Crystal record: Na2ScTiO4 (P2/m)

Na2ScTiO4 was modelled from Na2ScCrO4 (P2/m) by replacing Cr by Ti.

VASP relaxed the cell in r2SCAN, with PBE PAW potentials (O, Na_pv, Sc_sv, Ti_sv), a 520 eV cutoff, Gaussian smearing of 0.1 eV. That geometry also served for PBEsol+SOC (VASP). A copy was also relaxed with PBEsol (VASP) and the machine-learned potential MACE-MPA-0.

Computing times, on virtual CPUs of a shared Intel Xeon server
Method | k-points | One run
r2SCAN (VASP) | 8×13×8 | not given
PBEsol (VASP) | 8×13×8 | not given
PBEsol+SOC (VASP) | 8×13×8 | not given
MACE-MPA-0 | n/a | under 1 s on 1 CPU
PBEsol+DMFT (w2dynamics) | 12×8×6 | 9.6 min on 8 CPUs
One run is the wall time to compute the 8-atom cell from scratch, at fixed geometry with those k-points, plus any analysis of its bands, orbitals and charges, which differs between methods. DMFT's k-points and times are for primitive cells, which can have fewer atoms, and one run covers its bands and all the iterations of its loop.

r2SCAN tends to overstate a metal's moments. r2SCAN often misses the gap of magnetic compounds like this one. The density of states is a broadened average over interpolated bands, and can be 20% or more from the value at the Fermi level itself. The spins were started parallel, and another order may lie lower.

data_Na2ScTiO4
_symmetry_space_group_name_H-M 'P2/m'
_symmetry_Int_Tables_number 10
_cell_length_a 5.376
_cell_length_b 3.089
_cell_length_c 5.68
_cell_angle_alpha 90
_cell_angle_beta 108.39
_cell_angle_gamma 90
loop_
_atom_site_label
_atom_site_fract_x
_atom_site_fract_y
_atom_site_fract_z
O1 0.2424 0 0.7074
O2 0.2701 0.5 0.2945
Na1 0 0 0
Na2 0.5 0.5 0
Sc1 0 0.5 0.5
Ti1 0.5 0 0.5

Property | Method and value
Formation energy (eV/atom) | r2SCAN gives −2.927, PBEsol gives −2.719
Spin moment per atom (μB) | r2SCAN gives 0.12, PBEsol gives 0.12, PBEsol+SOC gives 0.12
Volume per atom (Å³) | r2SCAN gives 11.19, PBEsol gives 11.08, MACE-MPA-0 gives 11.48
Bulk modulus (GPa) | MACE-MPA-0 gives 111
Density of states at E_F (states/eV per atom) | r2SCAN gives 0.25, PBEsol gives 0.37, PBEsol+SOC gives 0.37

It has no band gap in r2SCAN, and the states at the Fermi level are mainly Ti d. Dynamical mean-field theory (PBEsol+DMFT in w2dynamics; U = 4.6 eV and J = 0.57 eV on Ti d; a static U of 8 eV on O p) describes the paramagnet at 600 K. Such results depend on U and J, and a gap is typically 0.6 eV off. The paramagnet is an insulator, whose states are 84% Ti d just below the gap and 79% just above. It has a gap of about 0.3 eV and unscreened d moments of up to 0.9 μB.

At 0 K, MACE-MPA-0 finds no imaginary vibration in a supercell of 32 atoms.